Computed properties of SrCo2Ga (Pmmn)

This crystal was built from SrPd2In (Pmmn) by replacing In by Ga, then replacing Pd by Co.

Structure relaxed by r2SCAN in the program VASP. Relaxed separately: PBEsol (VASP) and the machine-learned potential MACE-MPA-0.

Computing times, on virtual CPUs of a shared Intel Xeon server
Method | k-points | One run
r2SCAN (VASP) | 9×6×7 | not given
r2SCAN (GPAW) | 9×6×7 | 10 min on 8 CPUs
PBEsol (VASP) | 9×6×7 | not given
MACE-MPA-0 | n/a | under 1 s on 1 CPU
PBEsol+DMFT (w2dynamics) | 8×6×6 | not given
One run is the wall time to compute the 8-atom cell from scratch, at fixed geometry with those k-points, plus any analysis of its bands, orbitals and charges, which differs between methods. DMFT's k-points and times are for primitive cells, which can have fewer atoms, and one run covers its bands and all the iterations of its loop.

r2SCAN tends to overstate a metal's moments. The density of states is a broadened average over interpolated bands, and can be 20% or more from the value at the Fermi level itself. Bulk SrCo2Ga (SrCo2Ga) was computed with parallel spins. At its relaxed geometry under PBEsol, one antiparallel start ends about 125 meV per magnetic atom higher, and no other order was tried. That test may not hold for r2SCAN, which finds much larger moments. A review of the runs doubts the density of states, as the average over energy may be far from the value at the Fermi level itself, and can even change the other way.

The crystal is orthorhombic (Pmmn). Its primitive cell in POSCAR format:
SrCo2Ga
1.0
4.1632 0 0
0 6.7081 0
0 0 5.8024
Sr Co Ga
2 4 2
Direct
0.5 0.5 0.1025
0 0 0.8975
0.5 0.3244 0.5651
0 0.1756 0.4349
0.5 0.6756 0.5651
0 0.8244 0.4349
0.5 0 0.3741
0 0.5 0.6259

Property | r2SCAN | PBEsol | MACE-MPA-0
Formation energy (eV/atom) | −0.131 | −0.104 | −0.130
Spin moment per atom (μB) | 0.68 | 0.56 | n/a
Volume per atom (Å³) | 20.26 | 19.39 | 20.33
Bulk modulus (GPa) | n/a | n/a | 48
Density of states within 0.4 eV of E_F (states/eV per atom) | 0.45 | 0.82 | n/a

It has no band gap in r2SCAN, and the states at the Fermi level are mainly Co d. Dynamical mean-field theory (PBEsol+DMFT in w2dynamics; U = 7.3 eV and J = 0.88 eV on Co d) describes the paramagnet at 600 K. Such results depend on U and J. The paramagnet is a metal whose quasiparticles are damped, so its mass enhancement is rough. It has a mass enhancement of 2.4 and unscreened d moments of up to 0.8 μB.

At 0 K, MACE-MPA-0 finds no imaginary vibration in a supercell of 64 atoms.